Relaxed structures: AgCu

Films of AgCu with (100) faces were cut to different thicknesses. Each has the bulk's composition, and bare surfaces. The in-plane lattice was held at the bulk's, and all atoms relaxed.

AgCu (P4/nmm), relaxed in r2SCAN:
{"group": "P4/nmm", "origin": 2, "cell": {"a": 2.864, "c": 14.024}, "sites": [["Ag", "2c", 0.25, 0.25, 0.4255], ["Ag", "2c", 0.25, 0.25, 0.7239], ["Cu", "2c", 0.25, 0.25, 0.1497], ["Cu", "2c", 0.25, 0.25, 0.9501]]}

AgCu (P4/nmm), relaxed in PBEsol:
{"group": "P4/nmm", "origin": 2, "cell": {"a": 2.834, "c": 13.965}, "sites": [["Ag", "2c", 0.25, 0.25, 0.4263], ["Ag", "2c", 0.25, 0.25, 0.7216], ["Cu", "2c", 0.25, 0.25, 0.1522], ["Cu", "2c", 0.25, 0.25, 0.9494]]}

The (100) surface of AgCu (P4/nmm), 4.3 Å film, relaxed in r2SCAN:
12
Lattice="2.8639 0 0 0 14.0279 0 0 0 15.8336" pbc="T T F"
Cu 0 13.259 6.446
Ag 0 6.044 6.543
Ag 0 10.273 6.475
Cu 0 1.99 6.667
Cu 1.432 0.508 7.917
Ag 1.432 3.907 7.917
Ag 1.432 8.169 7.917
Cu 1.432 11.949 7.917
Cu 0 1.99 9.166
Ag 0 6.044 9.291
Ag 0 10.273 9.358
Cu 0 13.259 9.388

The (100) surface of AgCu (P4/nmm), 4.3 Å film, relaxed in PBEsol:
12
Lattice="2.8337 0 0 0 13.9644 0 0 0 15.8336" pbc="T T F"
Cu 0 13.191 6.433
Ag 0 10.214 6.495
Ag 0 6.024 6.562
Cu 0 1.994 6.675
Cu 1.417 0.496 7.917
Ag 1.417 3.903 7.917
Ag 1.417 8.133 7.917
Cu 1.417 11.891 7.917
Cu 0 1.994 9.159
Ag 0 6.024 9.271
Ag 0 10.214 9.338
Cu 0 13.191 9.4

The (100) surface of AgCu (P4/nmm), 5.7 Å film, relaxed in r2SCAN:
16
Lattice="2.8639 0 0 0 14.0279 0 0 0 17.2504" pbc="T T F"
Cu 0 1.921 6.488
Ag 0 6.132 6.573
Cu 0 13.058 6.561
Ag 0 10.342 6.675
Ag 1.432 3.888 7.558
Cu 1.432 0.529 7.787
Ag 1.432 8.195 7.88
Cu 1.432 11.924 8.204
Cu 0 2.104 9.046
Ag 0 5.833 9.37
Cu 0 13.499 9.463
Ag 0 10.14 9.692
Ag 1.432 3.686 10.575
Cu 1.432 0.969 10.689
Ag 1.432 7.896 10.677
Cu 1.432 12.107 10.762

The (100) surface of AgCu (P4/nmm), 5.7 Å film, relaxed in PBEsol:
16
Lattice="2.8337 0 0 0 13.9644 0 0 0 17.2504" pbc="T T F"
Cu 0 1.945 6.502
Cu 0 12.962 6.541
Ag 0 6.108 6.585
Ag 0 10.276 6.72
Ag 1.417 3.896 7.586
Cu 1.417 0.503 7.767
Ag 1.417 8.139 7.899
Cu 1.417 11.877 8.222
Cu 0 2.087 9.029
Ag 0 5.826 9.351
Cu 0 13.462 9.484
Ag 0 10.069 9.664
Ag 1.417 3.688 10.53
Cu 1.417 1.002 10.71
Ag 1.417 7.857 10.665
Cu 1.417 12.019 10.748

The (100) surface of AgCu (P4/nmm), 7.1 Å film, relaxed in r2SCAN:
20
Lattice="2.8639 0 0 0 14.0279 0 0 0 18.6672" pbc="T T F"
Ag 0 10.289 6.42
Ag 0 5.974 6.472
Cu 0 2.057 6.713
Cu 0 13.269 6.698
Ag 1.432 8.096 7.654
Ag 1.432 3.978 7.847
Cu 1.432 0.686 8.036
Cu 1.432 11.777 8.008
Cu 0 2.25 9.334
Ag 0 6.129 9.334
Ag 0 9.919 9.334
Cu 0 13.226 9.334
Cu 1.432 0.686 10.631
Cu 1.432 11.777 10.659
Ag 1.432 3.978 10.82
Ag 1.432 8.096 11.013
Cu 0 2.057 11.954
Cu 0 13.269 11.97
Ag 0 5.974 12.195
Ag 0 10.289 12.247

The (100) surface of AgCu (P4/nmm), 7.1 Å film, relaxed in PBEsol:
20
Lattice="2.8337 0 0 0 13.9644 0 0 0 18.6672" pbc="T T F"
Ag 0 5.967 6.504
Ag 0 10.186 6.463
Cu 0 2.073 6.726
Cu 0 13.216 6.708
Ag 1.417 8.042 7.722
Ag 1.417 3.982 7.857
Cu 1.417 11.709 8.005
Cu 1.417 0.695 8.053
Cu 0 2.273 9.334
Ag 0 6.077 9.334
Ag 0 9.883 9.334
Cu 0 13.155 9.334
Cu 1.417 0.695 10.614
Cu 1.417 11.709 10.662
Ag 1.417 3.982 10.81
Ag 1.417 8.042 10.945
Cu 0 2.073 11.941
Cu 0 13.216 11.959
Ag 0 5.967 12.163
Ag 0 10.186 12.204

The (100) surface of AgCu (P4/nmm), 8.5 Å film, relaxed in r2SCAN:
24
Lattice="2.8639 0 0 0 14.0279 0 0 0 20.084" pbc="T T F"
Ag 0 6.139 6.473
Ag 0 10.338 6.492
Cu 0 1.826 6.64
Cu 0 13.186 6.581
Ag 1.432 3.923 7.542
Ag 1.432 8.203 7.811
Cu 1.432 0.483 8.024
Cu 1.432 11.857 8.053
Cu 0 2.242 9.112
Ag 0 6.025 9.264
Ag 0 10.097 9.492
Cu 0 13.165 9.532
Cu 1.432 0.863 10.552
Ag 1.432 3.931 10.592
Ag 1.432 8.003 10.82
Cu 1.432 11.786 10.972
Cu 0 2.171 12.031
Cu 0 13.545 12.06
Ag 0 5.825 12.273
Ag 0 10.105 12.542
Cu 1.432 12.202 13.444
Cu 1.432 0.842 13.503
Ag 1.432 3.69 13.592
Ag 1.432 7.888 13.611

The (100) surface of AgCu (P4/nmm), 8.5 Å film, relaxed in PBEsol:
24
Lattice="2.8337 0 0 0 13.9644 0 0 0 20.084" pbc="T T F"
Ag 0 6.124 6.516
Ag 0 10.261 6.539
Cu 0 13.122 6.59
Cu 0 1.849 6.664
Ag 1.417 3.935 7.585
Ag 1.417 8.155 7.854
Cu 1.417 0.484 8.037
Cu 1.417 11.793 8.065
Cu 0 2.253 9.119
Ag 0 5.999 9.275
Ag 0 10.039 9.493
Cu 0 13.1 9.538
Cu 1.417 0.865 10.546
Ag 1.417 3.926 10.591
Ag 1.417 7.965 10.809
Cu 1.417 11.712 10.965
Cu 0 2.172 12.019
Cu 0 13.48 12.047
Ag 0 5.809 12.23
Ag 0 10.03 12.499
Cu 1.417 12.116 13.42
Cu 1.417 0.843 13.494
Ag 1.417 3.703 13.545
Ag 1.417 7.84 13.568
